Relaxed structures: Cd5S2Se3

Films of Cd5S2Se3 with (11-20) faces were cut to different thicknesses. Each has the bulk's composition, and bare surfaces. Indices refer to the conventional cell of the ordered crystal (R3m). On the cubic axes of the simpler crystal in which S and Se aren't told apart, (11-20) is of the type {110}. The in-plane lattice was held at the bulk's, and all atoms relaxed.

Cd5S2Se3 (R3m), relaxed in HSE06:
{"group": "R3m", "cell": {"a": 4.269, "c": 52.361}, "sites": [["Cd", "3a", 0, 0, 0.2031], ["Cd", "3a", 0, 0, 0.3989], ["Cd", "3a", 0, 0, 0.6], ["Cd", "3a", 0, 0, 0.801], ["Cd", "3a", 0, 0, 0.9968], ["S", "3a", 0, 0, 0.5513], ["S", "3a", 0, 0, 0.9482], ["Se", "3a", 0, 0, 0.1523], ["Se", "3a", 0, 0, 0.3482], ["Se", "3a", 0, 0, 0.7503]]}

The (11-20) surface of Cd5S2Se3 (R3m), 4.2 Å film, relaxed in HSE06:
20
Lattice="17.627 -0.0001 0 -1.034 7.3219 0 0 0 15.1127" pbc="T T F"
Se 16.445 1.348 6.219
Se 9.184 2.635 6.227
Se 12.302 5.654 6.217
S 1.913 4.251 6.449
S 5.017 7.058 6.456
Cd 14.152 0.602 7.186
Cd 6.876 1.955 7.187
Cd -0.344 3.585 7.233
Cd 10.004 4.912 7.174
Cd 2.752 6.44 7.238
Cd 10.521 1.251 7.938
Cd 3.269 2.779 7.875
Cd 13.635 4.263 7.927
Cd 6.359 5.616 7.925
Cd -0.861 7.245 7.88
S 2.43 0.59 8.664
S 5.534 3.397 8.657
Se 12.819 1.993 8.895
Se 15.928 5.009 8.894
Se 8.667 6.296 8.885

The (11-20) surface of Cd5S2Se3 (R3m), 4.2 Å film, relaxed in PBEsol:
20
Lattice="17.446 0 0 -1.0233 7.2463 0 0 0 15.1127" pbc="T T F"
Se 16.276 1.335 6.208
Se 9.086 2.61 6.217
Se 12.175 5.595 6.205
S 1.895 4.207 6.43
S 4.963 6.988 6.436
Cd 14.009 0.592 7.206
Cd 6.803 1.936 7.207
Cd -0.338 3.546 7.249
Cd 9.903 4.86 7.195
Cd 2.723 6.374 7.254
Cd 10.415 1.237 7.917
Cd 3.235 2.751 7.859
Cd 13.497 4.216 7.907
Cd 6.292 5.559 7.905
Cd -0.849 7.169 7.863
S 2.406 0.584 8.683
S 5.475 3.364 8.677
Se 12.687 1.972 8.907
Se 15.764 4.958 8.904
Se 8.575 6.234 8.896

The (11-20) surface of Cd5S2Se3 (R3m), 4.2 Å film, relaxed in r2SCAN:
20
Lattice="17.5985 -0.0004 0 -1.0324 7.3108 0 0 0 15.1127" pbc="T T F"
Se 16.414 1.35 6.21
Se 9.167 2.634 6.218
Se 12.279 5.648 6.208
S 1.906 4.248 6.436
S 5.006 7.05 6.443
Cd 14.132 0.596 7.202
Cd 6.869 1.95 7.203
Cd -0.342 3.576 7.248
Cd 9.992 4.899 7.191
Cd 2.749 6.429 7.253
Cd 10.508 1.244 7.922
Cd 3.265 2.774 7.859
Cd 13.616 4.252 7.911
Cd 6.353 5.605 7.909
Cd -0.858 7.231 7.864
S 2.422 0.593 8.677
S 5.523 3.395 8.67
Se 12.795 1.993 8.905
Se 15.897 5.005 8.902
Se 8.651 6.289 8.894

The (11-20) surface of Cd5S2Se3 (R3m), 6.3 Å film, relaxed in HSE06:
30
Lattice="17.627 -0.0001 0 -1.034 7.3219 0 0 0 17.2254" pbc="T T F"
Se 16.66 1.119 6.272
Se 9.252 2.529 6.28
Se 12.448 5.484 6.268
S 2.092 4.105 6.456
S 5.079 7.001 6.463
Cd 14.198 0.579 6.829
Cd -0.273 3.53 6.847
Cd 9.988 4.942 6.823
Cd 6.802 2.01 6.9
Cd 2.723 6.442 6.917
Cd 17.573 0.215 8.613
S 2.509 0.525 8.613
Cd 10.167 1.619 8.613
Se 12.842 1.942 8.613
Cd 3.007 3.067 8.613
S 5.563 3.399 8.613
Cd 13.329 4.577 8.613
Se 15.996 4.913 8.613
Cd 5.991 5.953 8.613
Se 8.648 6.307 8.613
Cd 6.802 2.01 10.325
Cd 2.723 6.442 10.308
Cd 14.198 0.579 10.396
Cd -0.273 3.53 10.379
Cd 9.988 4.942 10.403
S 2.092 4.105 10.769
S 5.079 7.001 10.762
Se 9.252 2.529 10.945
Se 16.66 1.119 10.954
Se 12.448 5.484 10.958

The (11-20) surface of Cd5S2Se3 (R3m), 6.3 Å film, relaxed in PBEsol:
30
Lattice="17.446 0 0 -1.0233 7.2463 0 0 0 17.2254" pbc="T T F"
Se 16.497 1.097 6.273
Se 9.162 2.495 6.279
Se 12.328 5.418 6.268
S 2.081 4.053 6.452
S 5.035 6.922 6.458
Cd 14.062 0.562 6.885
Cd -0.26 3.481 6.903
Cd 9.895 4.882 6.878
Cd 6.741 1.982 6.954
Cd 2.704 6.364 6.972
Cd 17.375 0.236 8.613
S 2.47 0.536 8.613
Cd 10.04 1.627 8.613
Se 12.692 1.938 8.613
Cd 2.96 3.052 8.613
S 5.492 3.381 8.613
Cd 13.171 4.552 8.613
Se 15.816 4.879 8.613
Cd 5.908 5.91 8.613
Se 8.542 6.26 8.613
Cd 14.062 0.562 10.34
Cd 6.741 1.982 10.272
Cd -0.26 3.481 10.322
Cd 9.895 4.882 10.347
Cd 2.704 6.364 10.254
S 2.081 4.053 10.774
S 5.035 6.922 10.768
Se 9.162 2.495 10.946
Se 16.497 1.097 10.953
Se 12.328 5.418 10.958

The (11-20) surface of Cd5S2Se3 (R3m), 6.3 Å film, relaxed in r2SCAN:
30
Lattice="17.5985 -0.0004 0 -1.0324 7.3108 0 0 0 17.2254" pbc="T T F"
Se 16.636 1.113 6.264
Se 9.241 2.522 6.272
Se 12.431 5.472 6.26
S 2.093 4.094 6.446
S 5.073 6.987 6.453
Cd 9.979 4.929 6.845
Cd 14.181 0.572 6.852
Cd 6.799 2.001 6.921
Cd -0.267 3.517 6.87
Cd 2.721 6.426 6.939
Cd 17.532 0.227 8.613
S 2.496 0.534 8.613
Cd 10.139 1.629 8.613
Se 12.812 1.946 8.613
Cd 2.994 3.072 8.613
S 5.548 3.402 8.613
Cd 13.296 4.582 8.613
Se 15.962 4.913 8.613
Cd 5.97 5.953 8.613
Se 8.626 6.306 8.613
Cd 6.799 2.001 10.304
Cd 2.721 6.426 10.286
Cd 14.181 0.572 10.374
Cd -0.267 3.517 10.356
Cd 9.979 4.929 10.38
S 2.093 4.094 10.779
S 5.073 6.987 10.772
Se 16.636 1.113 10.961
Se 9.241 2.522 10.953
Se 12.431 5.472 10.965

The (11-20) surface of Cd5S2Se3 (R3m), 8.5 Å film, relaxed in HSE06:
40
Lattice="17.627 -0.0001 0 -1.034 7.3219 0 0 0 19.3382" pbc="T T F"
Se 16.656 1.141 6.186
Se 9.216 2.546 6.198
Se 12.426 5.501 6.184
S 2.088 4.117 6.446
S 5.077 7.005 6.46
Cd 14.248 0.535 6.916
Cd 10.02 4.896 6.924
Cd 6.839 1.977 7.047
Cd -0.248 3.493 6.961
Cd 2.762 6.408 7.071
Cd 0.024 0.144 8.403
Cd 10.262 1.521 8.372
Cd 13.409 4.495 8.396
Cd 3.053 3.007 8.482
Cd 6.063 5.875 8.472
S 2.543 0.496 8.71
Se 12.887 1.899 8.664
S 5.583 3.359 8.709
Se 16.033 4.885 8.692
Se 8.693 6.258 8.697
Se 16.55 1.224 10.646
Se 9.21 2.597 10.642
S 2.026 4.156 10.628
S 5.066 7.019 10.629
Se 12.37 5.56 10.674
Cd 13.926 0.834 10.942
Cd 6.58 2.214 10.867
Cd -0.493 3.804 10.935
Cd 2.536 6.668 10.856
Cd 9.745 5.182 10.966
Cd 3.279 2.748 12.267
Cd 6.322 5.638 12.291
Cd 10.537 1.235 12.414
Cd 13.731 4.196 12.422
Cd -0.765 7.154 12.377
S 2.605 0.456 12.892
S 5.594 3.344 12.878
Se 8.699 6.207 13.14
Se 12.943 1.84 13.155
Se 16.139 4.801 13.152

The (11-20) surface of Cd5S2Se3 (R3m), 8.5 Å film, relaxed in PBEsol:
40
Lattice="17.446 0 0 -1.0233 7.2463 0 0 0 19.3382" pbc="T T F"
Se 16.488 1.128 6.193
Se 9.118 2.519 6.204
Se 12.3 5.441 6.19
S 2.072 4.07 6.454
S 5.031 6.928 6.467
Cd 14.117 0.513 6.986
Cd -0.232 3.442 7.037
Cd 9.931 4.831 6.995
Cd 6.782 1.944 7.116
Cd 2.748 6.328 7.144
Cd 0.017 0.152 8.402
Cd 10.148 1.516 8.369
Cd 13.261 4.457 8.396
Cd 3.013 2.984 8.49
Cd 5.993 5.823 8.479
S 2.509 0.499 8.734
Se 12.746 1.886 8.689
S 5.518 3.333 8.733
Se 15.859 4.844 8.72
Se 8.597 6.202 8.724
Se 16.37 1.221 10.618
Se 9.109 2.579 10.614
S 1.998 4.123 10.604
Se 12.235 5.509 10.649
S 5.006 6.956 10.605
Cd 2.502 6.607 10.848
Cd 13.772 0.834 10.942
Cd 6.505 2.199 10.859
Cd -0.495 3.775 10.936
Cd 9.636 5.139 10.969
Cd 3.26 2.705 12.194
Cd 6.27 5.567 12.222
Cd 10.442 1.207 12.343
Cd -0.744 7.065 12.301
Cd 13.606 4.136 12.352
S 2.584 0.447 12.884
S 5.542 3.305 12.871
Se 12.811 1.817 13.148
Se 15.976 4.751 13.145
Se 8.606 6.143 13.135

The (11-20) surface of Cd5S2Se3 (R3m), 8.5 Å film, relaxed in r2SCAN:
40
Lattice="17.5985 -0.0004 0 -1.0324 7.3108 0 0 0 19.3382" pbc="T T F"
Se 16.63 1.139 6.177
Se 9.199 2.544 6.189
Se 12.406 5.492 6.176
S 2.085 4.109 6.436
S 5.07 6.993 6.451
Cd 14.236 0.523 6.948
Cd -0.24 3.478 6.996
Cd 10.014 4.878 6.957
Cd 6.839 1.964 7.079
Cd 2.766 6.389 7.105
Cd 0.019 0.15 8.396
Cd 10.24 1.524 8.363
Cd 13.381 4.494 8.39
Cd 3.043 3.007 8.477
Cd 6.049 5.869 8.467
S 2.534 0.501 8.723
Se 12.861 1.901 8.674
S 5.569 3.358 8.721
Se 16.001 4.884 8.704
Se 8.674 6.253 8.709
Se 16.517 1.229 10.634
Se 9.19 2.598 10.63
S 2.018 4.157 10.615
S 5.053 7.013 10.617
Se 12.345 5.556 10.665
Cd 13.897 0.838 10.948
Cd 6.565 2.214 10.872
Cd -0.498 3.806 10.942
Cd 2.527 6.662 10.861
Cd 9.724 5.179 10.975
Cd 3.282 2.733 12.233
Cd 6.323 5.619 12.259
Cd -0.756 7.133 12.343
Cd 10.531 1.222 12.381
Cd 13.72 4.179 12.39
S 2.602 0.454 12.903
S 5.586 3.337 12.888
Se 8.683 6.199 13.149
Se 12.922 1.837 13.162
Se 16.114 4.795 13.161
